Monoclinic IrCoSi from first principles

This crystal was derived from RuCoSi (Pm; itself made from Co2Si by substitution) by replacing Ru by Ir.

How was it computed?
PBEsol: plane-wave DFT (VASP), gave the structure
r2SCAN+rVV10: meta-GGA DFT (VASP), relaxed for itself

Computing times, on virtual CPUs of a shared server
Method | k-points | One run
PBEsol (VASP) | 6×9×5 | 3.9 min on 12 CPUs
r2SCAN+rVV10 (VASP) | 6×9×5 | 14 min on 16 CPUs
One run is the wall time to compute the 12-atom cell from scratch, at fixed geometry with those k-points, plus any analysis of its bands, orbitals and charges, which differs between methods.

The density of states is a broadened average over interpolated bands, and can be 20% or more from the value at the Fermi level itself. The spins were started parallel, and another order may lie lower.

Where are the atoms?
The crystal is monoclinic (Pm). Its primitive cell in POSCAR format:
IrCoSi
1.0
-0.048 0 -5.1939
0 3.8149 0
7.2484 0 -0.057
Si Co Ir
4 4 4
Direct
0.2242 0 0.1009
0.7772 0.5 0.903
0.7129 0 0.3923
0.2798 0.5 0.61
0.8332 0.5 0.5713
0.3374 0.5 0.9349
0.6711 0 0.0668
0.9679 0.5 0.1999
0.1576 0 0.4271
0.5319 0 0.7113
0.4788 0.5 0.282
0.0279 0 0.8004

What does the calculation predict?
Formation energy (eV/atom): PBEsol gives −0.524
Spin moment per atom (μB): PBEsol gives 0.09, r2SCAN+rVV10 gives 0.40
Volume per atom (Å³): PBEsol gives 11.97
Density of states within 0.4 eV of E_F (states/eV per atom): PBEsol gives 0.76, r2SCAN+rVV10 gives 0.54

It has no band gap in PBEsol, and the states at the Fermi level are mainly Co d and Ir d. The machine-learned potential SevenNet-0 has no result, as it relaxes the crystal to another structure.